Relaxed structures: Ta2MoVC4

Biaxial strain was applied to Ta2MoVC4 in the (001) plane. Positive strain is tensile. Indices refer to the conventional cell of the ordered crystal (C2/m). The atoms and the rest of the lattice relaxed, so that the only stress is the imposed one.

Ta2MoVC4 (C2/m), relaxed in PBEsol (GPAW):
{"group": "C2/m", "cell": {"a": 10.112, "b": 3.083, "c": 5.35, "beta": 100.19}, "sites": [["C", "4i", 0.1201, 0, 0.3798], ["C", "4i", 0.123, 0.5, 0.8678], ["Mo", "2a", 0, 0, 0], ["Ta", "4i", 0.2485, 0.5, 0.2514], ["V", "2d", 0, 0.5, 0.5]]}

Ta2MoVC4 (C2/m), relaxed in PBE (CP2K):
{"group": "C2/m", "cell": {"a": 10.157, "b": 3.099, "c": 5.377, "beta": 100.2}, "sites": [["C", "4i", 0.1214, 0, 0.3803], ["C", "4i", 0.1245, 0.5, 0.8681], ["Mo", "2a", 0, 0, 0], ["Ta", "4i", 0.2489, 0.5, 0.2518], ["V", "2d", 0, 0.5, 0.5]]}

Ta2MoVC4 (C2/m), -1% biaxial strain in the (001) plane, relaxed in r2SCAN (VASP):
{"group": "C2/m", "cell": {"a": 10.073, "b": 3.071, "c": 5.42, "beta": 100.25}, "sites": [["C", "4i", 0.1206, 0, 0.3818], ["C", "4i", 0.1239, 0.5, 0.867], ["Mo", "2a", 0, 0, 0], ["Ta", "4i", 0.2478, 0.5, 0.2507], ["V", "2d", 0, 0.5, 0.5]]}

Ta2MoVC4 (C2/m), -1% biaxial strain in the (001) plane, relaxed in PBEsol (GPAW):
{"group": "C2/m", "cell": {"a": 10.01, "b": 3.052, "c": 5.384, "beta": 100.29}, "sites": [["C", "4i", 0.1198, 0, 0.3806], ["C", "4i", 0.123, 0.5, 0.8676], ["Mo", "2a", 0, 0, 0], ["Ta", "4i", 0.2481, 0.5, 0.2511], ["V", "2d", 0, 0.5, 0.5]]}

Ta2MoVC4 (C2/m), -1% biaxial strain in the (001) plane, relaxed in PBE (CP2K):
{"group": "C2/m", "cell": {"a": 10.055, "b": 3.068, "c": 5.41, "beta": 100.26}, "sites": [["C", "4i", 0.1211, 0, 0.3812], ["C", "4i", 0.1244, 0.5, 0.8679], ["Mo", "2a", 0, 0, 0], ["Ta", "4i", 0.2484, 0.5, 0.2515], ["V", "2d", 0, 0.5, 0.5]]}

Ta2MoVC4 (C2/m), +1% biaxial strain in the (001) plane, relaxed in r2SCAN (VASP):
{"group": "C2/m", "cell": {"a": 10.277, "b": 3.133, "c": 5.355, "beta": 100.21}, "sites": [["C", "4i", 0.1213, 0, 0.3796], ["C", "4i", 0.124, 0.5, 0.8676], ["Mo", "2a", 0, 0, 0], ["Ta", "4i", 0.2492, 0.5, 0.2518], ["V", "2d", 0, 0.5, 0.5]]}

Ta2MoVC4 (C2/m), +1% biaxial strain in the (001) plane, relaxed in PBEsol (GPAW):
{"group": "C2/m", "cell": {"a": 10.213, "b": 3.114, "c": 5.317, "beta": 100.11}, "sites": [["C", "4i", 0.1205, 0, 0.379], ["C", "4i", 0.1231, 0.5, 0.868], ["Mo", "2a", 0, 0, 0], ["Ta", "4i", 0.249, 0.5, 0.2517], ["V", "2d", 0, 0.5, 0.5]]}

Ta2MoVC4 (C2/m), +1% biaxial strain in the (001) plane, relaxed in PBE (CP2K):
{"group": "C2/m", "cell": {"a": 10.258, "b": 3.13, "c": 5.346, "beta": 100.18}, "sites": [["C", "4i", 0.1218, 0, 0.3794], ["C", "4i", 0.1245, 0.5, 0.8682], ["Mo", "2a", 0, 0, 0], ["Ta", "4i", 0.2494, 0.5, 0.252], ["V", "2d", 0, 0.5, 0.5]]}

Ta2MoVC4 (C2/m), +2% biaxial strain in the (001) plane, relaxed in r2SCAN (VASP):
{"group": "C2/m", "cell": {"a": 10.378, "b": 3.164, "c": 5.325, "beta": 100.24}, "sites": [["C", "4i", 0.1217, 0, 0.3787], ["C", "4i", 0.124, 0.5, 0.8677], ["Mo", "2a", 0, 0, 0], ["Ta", "4i", 0.2498, 0.5, 0.2521], ["V", "2d", 0, 0.5, 0.5]]}

Ta2MoVC4 (C2/m), +2% biaxial strain in the (001) plane, relaxed in PBEsol (GPAW):
{"group": "C2/m", "cell": {"a": 10.314, "b": 3.145, "c": 5.285, "beta": 100.05}, "sites": [["C", "4i", 0.1208, 0, 0.3783], ["C", "4i", 0.123, 0.5, 0.868], ["Mo", "2a", 0, 0, 0], ["Ta", "4i", 0.2494, 0.5, 0.2518], ["V", "2d", 0, 0.5, 0.5]]}

Ta2MoVC4 (C2/m), +2% biaxial strain in the (001) plane, relaxed in PBE (CP2K):
{"group": "C2/m", "cell": {"a": 10.36, "b": 3.161, "c": 5.316, "beta": 100.18}, "sites": [["C", "4i", 0.1222, 0, 0.3787], ["C", "4i", 0.1244, 0.5, 0.8683], ["Mo", "2a", 0, 0, 0], ["Ta", "4i", 0.2499, 0.5, 0.2522], ["V", "2d", 0, 0.5, 0.5]]}

Ta2MoVC4 (C2/m), +2% biaxial strain in the (001) plane, other dimensions held, relaxed in r2SCAN (VASP):
{"group": "C2/m", "cell": {"a": 10.378, "b": 3.164, "c": 5.39, "beta": 100.41}, "sites": [["C", "4i", 0.122, 0, 0.3789], ["C", "4i", 0.1243, 0.5, 0.868], ["Mo", "2a", 0, 0, 0], ["Ta", "4i", 0.2498, 0.5, 0.2521], ["V", "2d", 0, 0.5, 0.5]]}

Ta2MoVC4 (C2/m), +2% biaxial strain in the (001) plane, other dimensions held, relaxed in PBEsol (GPAW):
{"group": "C2/m", "cell": {"a": 10.314, "b": 3.145, "c": 5.354, "beta": 100.39}, "sites": [["C", "4i", 0.1211, 0, 0.3783], ["C", "4i", 0.1233, 0.5, 0.8683], ["Mo", "2a", 0, 0, 0], ["Ta", "4i", 0.2494, 0.5, 0.2519], ["V", "2d", 0, 0.5, 0.5]]}

Ta2MoVC4 (C2/m), +2% biaxial strain in the (001) plane, other dimensions held, relaxed in PBE (CP2K):
{"group": "C2/m", "cell": {"a": 10.36, "b": 3.161, "c": 5.38, "beta": 100.4}, "sites": [["C", "4i", 0.1224, 0, 0.3788], ["C", "4i", 0.1247, 0.5, 0.8686], ["Mo", "2a", 0, 0, 0], ["Ta", "4i", 0.2499, 0.5, 0.2523], ["V", "2d", 0, 0.5, 0.5]]}
